Crystal record: RaSrMgMoO6 (F-43m)

RaSrMgMoO6 was modelled from BaSrZnWO6 (F-43m) by replacing W by Mo, then replacing Zn by Mg, then replacing Ba by Ra.

How was it computed?
We optimised the atoms and lattice with plane-wave r2SCAN in our DFT code, keeping the symmetry. For comparison we relaxed it with the hybrid HSE06 (our DFT code) and PBEsol (our DFT code).

Computing times, on virtual CPUs of a shared AMD EPYC server
Method | k-points | One run
r2SCAN (our DFT code) | 6×6×6 | 49 s on 1 CPU
PBEsol (our DFT code) | 6×6×6 | 42 s on 1 CPU
MS0 (VASP) | 6×6×6 | not given
r2SCAN+D3(BJ) (our DFT code) | 6×6×6 | 92 s on 1 CPU
HSE06 (our DFT code) | 3×3×3 | 1.7 min on 1 CPU
r2SCANh (VASP) | 3×3×3 | not given
One run is the wall time to compute the 10-atom cell from scratch, at fixed geometry with those k-points, plus any analysis of its bands, orbitals and charges, which differs between methods. Semilocal runs correct the energies, forces and stresses of HSE06 (our DFT code) and r2SCANh (VASP) for a coarse k-mesh, and a single run's time leaves them out.

Spin-orbit coupling is left out of the properties listed below, though the crystal holds Ra. The HSE06 k-mesh is coarse, which can put its gap about 0.05 eV off.

Where are the atoms?
The crystal is cubic (F-43m). Its primitive cell in extended XYZ format, in Å:
10
Lattice="0 4.0367 4.0367 4.0367 0 4.0367 4.0367 4.0367 0" pbc="T T T"
O 0.092 2.018 2.018
O 2.018 2.018 3.945
O 3.945 2.018 2.018
O 2.018 2.018 0.092
O 2.018 0.092 2.018
O 2.018 3.945 2.018
Mg 6.055 6.055 6.055
Sr 4.037 4.037 4.037
Ra 0 0 0
Mo 2.018 2.018 2.018

What does the calculation predict?
Property | Method and value
Band gap (eV) | r2SCAN gives 2.49, HSE06 gives 3.56, PBEsol gives 2.16
Formation energy (eV/atom) | r2SCAN gives −2.823, HSE06 gives −2.594, PBEsol gives −2.667
Volume per atom (Å³) | r2SCAN gives 13.16, HSE06 gives 13.06, PBEsol gives 12.96
Mean static permittivity | r2SCAN gives 30.3, PBEsol gives 35.2
Bulk modulus (GPa) | HSE06 gives 134, PBEsol gives 133

In r2SCAN the valence edge is mainly O p; the conduction edge is mainly Mo d. In VASP, PBEsol gives a mean static permittivity of 32.2 (while in our DFT code it gives 35.2).

What is known of its stability?
At 0 K, r2SCAN finds no imaginary vibration at the zone centre, though PBEsol finds it unstable, with imaginary vibration at the zone centre (down to 37i cm⁻¹).